Relaxed structures: LaIr3

Hydrostatic pressure was applied to LaIr3. The atoms and the lattice relaxed at each pressure.

LaIr3 (R-3m), relaxed in r2SCAN (VASP):
{"group": "R-3m", "cell": {"a": 5.392, "c": 26.592}, "sites": [["Ir", "3b", 0, 0, 0.5], ["Ir", "6c", 0, 0, 0.3314], ["Ir", "18h", 0.0049, 0.5024, 0.0801], ["La", "3a", 0, 0, 0], ["La", "6c", 0, 0, 0.1395]]}

LaIr3 (R-3m), relaxed in LDA (VASP):
{"group": "R-3m", "cell": {"a": 5.325, "c": 26.301}, "sites": [["Ir", "3b", 0, 0, 0.5], ["Ir", "6c", 0, 0, 0.3319], ["Ir", "18h", 0.0037, 0.5018, 0.0804], ["La", "3a", 0, 0, 0], ["La", "6c", 0, 0, 0.14]]}

LaIr3 (R-3m), relaxed in LAK (VASP):
{"group": "R-3m", "cell": {"a": 5.46, "c": 26.817}, "sites": [["Ir", "3b", 0, 0, 0.5], ["Ir", "6c", 0, 0, 0.3303], ["Ir", "18h", 0.0071, 0.5036, 0.0797], ["La", "3a", 0, 0, 0], ["La", "6c", 0, 0, 0.1396]]}

LaIr3 (R-3m), relaxed in vdW-DF-cx (SIESTA):
{"group": "R-3m", "cell": {"a": 5.363, "c": 26.43}, "sites": [["Ir", "3b", 0, 0, 0.5], ["Ir", "6c", 0, 0, 0.3321], ["Ir", "18h", 0.0031, 0.5015, 0.0804], ["La", "3a", 0, 0, 0], ["La", "6c", 0, 0, 0.14]]}

LaIr3 (R-3m), at 4 GPa, relaxed in r2SCAN (VASP):
{"group": "R-3m", "cell": {"a": 5.356, "c": 26.436}, "sites": [["Ir", "3b", 0, 0, 0.5], ["Ir", "6c", 0, 0, 0.3316], ["Ir", "18h", 0.0041, 0.5021, 0.0803], ["La", "3a", 0, 0, 0], ["La", "6c", 0, 0, 0.1398]]}

LaIr3 (R-3m), at 4 GPa, relaxed in PBEsol (Quantum ESPRESSO):
{"group": "R-3m", "cell": {"a": 5.312, "c": 26.239}, "sites": [["Ir", "3b", 0, 0, 0.5], ["Ir", "6c", 0, 0, 0.332], ["Ir", "18h", 0.0032, 0.5016, 0.0805], ["La", "3a", 0, 0, 0], ["La", "6c", 0, 0, 0.1402]]}

LaIr3 (R-3m), at 4 GPa, relaxed in LDA (VASP):
{"group": "R-3m", "cell": {"a": 5.293, "c": 26.16}, "sites": [["Ir", "3b", 0, 0, 0.5], ["Ir", "6c", 0, 0, 0.3321], ["Ir", "18h", 0.003, 0.5015, 0.0806], ["La", "3a", 0, 0, 0], ["La", "6c", 0, 0, 0.1403]]}

LaIr3 (R-3m), at 4 GPa, relaxed in vdW-DF-cx (SIESTA):
{"group": "R-3m", "cell": {"a": 5.329, "c": 26.287}, "sites": [["Ir", "3b", 0, 0, 0.5], ["Ir", "6c", 0, 0, 0.3323], ["Ir", "18h", 0.0024, 0.5012, 0.0806], ["La", "3a", 0, 0, 0], ["La", "6c", 0, 0, 0.1402]]}

LaIr3 (R-3m), at 8 GPa, relaxed in r2SCAN (VASP):
{"group": "R-3m", "cell": {"a": 5.324, "c": 26.295}, "sites": [["Ir", "3b", 0, 0, 0.5], ["Ir", "6c", 0, 0, 0.3318], ["Ir", "18h", 0.0035, 0.5017, 0.0806], ["La", "3a", 0, 0, 0], ["La", "6c", 0, 0, 0.14]]}

LaIr3 (R-3m), at 8 GPa, relaxed in PBEsol (Quantum ESPRESSO):
{"group": "R-3m", "cell": {"a": 5.281, "c": 26.103}, "sites": [["Ir", "3b", 0, 0, 0.5], ["Ir", "6c", 0, 0, 0.3322], ["Ir", "18h", 0.0026, 0.5013, 0.0808], ["La", "3a", 0, 0, 0], ["La", "6c", 0, 0, 0.1405]]}

LaIr3 (R-3m), at 8 GPa, relaxed in LDA (VASP):
{"group": "R-3m", "cell": {"a": 5.263, "c": 26.032}, "sites": [["Ir", "3b", 0, 0, 0.5], ["Ir", "6c", 0, 0, 0.3323], ["Ir", "18h", 0.0024, 0.5012, 0.0808], ["La", "3a", 0, 0, 0], ["La", "6c", 0, 0, 0.1405]]}

LaIr3 (R-3m), at 8 GPa, relaxed in vdW-DF-cx (SIESTA):
{"group": "R-3m", "cell": {"a": 5.298, "c": 26.145}, "sites": [["Ir", "3b", 0, 0, 0.5], ["Ir", "6c", 0, 0, 0.3324], ["Ir", "18h", 0.002, 0.501, 0.0809], ["La", "3a", 0, 0, 0], ["La", "6c", 0, 0, 0.1404]]}

LaIr3 (R-3m), at 12 GPa, relaxed in r2SCAN (VASP):
{"group": "R-3m", "cell": {"a": 5.294, "c": 26.166}, "sites": [["Ir", "3b", 0, 0, 0.5], ["Ir", "6c", 0, 0, 0.332], ["Ir", "18h", 0.0029, 0.5014, 0.0808], ["La", "3a", 0, 0, 0], ["La", "6c", 0, 0, 0.1402]]}

LaIr3 (R-3m), at 12 GPa, relaxed in LDA (VASP):
{"group": "R-3m", "cell": {"a": 5.236, "c": 25.914}, "sites": [["Ir", "3b", 0, 0, 0.5], ["Ir", "6c", 0, 0, 0.3324], ["Ir", "18h", 0.0019, 0.501, 0.081], ["La", "3a", 0, 0, 0], ["La", "6c", 0, 0, 0.1407]]}

LaIr3 (R-3m), at 12 GPa, relaxed in vdW-DF-cx (SIESTA):
{"group": "R-3m", "cell": {"a": 5.27, "c": 26.024}, "sites": [["Ir", "3b", 0, 0, 0.5], ["Ir", "6c", 0, 0, 0.3326], ["Ir", "18h", 0.0015, 0.5007, 0.0811], ["La", "3a", 0, 0, 0], ["La", "6c", 0, 0, 0.1405]]}

LaIr3 (R-3m), at 16 GPa, relaxed in r2SCAN (VASP):
{"group": "R-3m", "cell": {"a": 5.267, "c": 26.047}, "sites": [["Ir", "3b", 0, 0, 0.5], ["Ir", "6c", 0, 0, 0.3321], ["Ir", "18h", 0.0024, 0.5012, 0.0809], ["La", "3a", 0, 0, 0], ["La", "6c", 0, 0, 0.1404]]}

LaIr3 (R-3m), at 16 GPa, relaxed in PBEsol (Quantum ESPRESSO):
{"group": "R-3m", "cell": {"a": 5.226, "c": 25.864}, "sites": [["Ir", "3b", 0, 0, 0.5], ["Ir", "6c", 0, 0, 0.3325], ["Ir", "18h", 0.0017, 0.5008, 0.0811], ["La", "3a", 0, 0, 0], ["La", "6c", 0, 0, 0.1408]]}

LaIr3 (R-3m), at 16 GPa, relaxed in LDA (VASP):
{"group": "R-3m", "cell": {"a": 5.21, "c": 25.805}, "sites": [["Ir", "3b", 0, 0, 0.5], ["Ir", "6c", 0, 0, 0.3325], ["Ir", "18h", 0.0015, 0.5007, 0.0812], ["La", "3a", 0, 0, 0], ["La", "6c", 0, 0, 0.1409]]}

LaIr3 (R-3m), at 16 GPa, relaxed in LAK (VASP):
{"group": "R-3m", "cell": {"a": 5.316, "c": 26.196}, "sites": [["Ir", "3b", 0, 0, 0.5], ["Ir", "6c", 0, 0, 0.3314], ["Ir", "18h", 0.0039, 0.5019, 0.0806], ["La", "3a", 0, 0, 0], ["La", "6c", 0, 0, 0.1405]]}

LaIr3 (R-3m), at 16 GPa, relaxed in vdW-DF-cx (SIESTA):
{"group": "R-3m", "cell": {"a": 5.244, "c": 25.906}, "sites": [["Ir", "3b", 0, 0, 0.5], ["Ir", "6c", 0, 0, 0.3327], ["Ir", "18h", 0.001, 0.5005, 0.0812], ["La", "3a", 0, 0, 0], ["La", "6c", 0, 0, 0.1408]]}
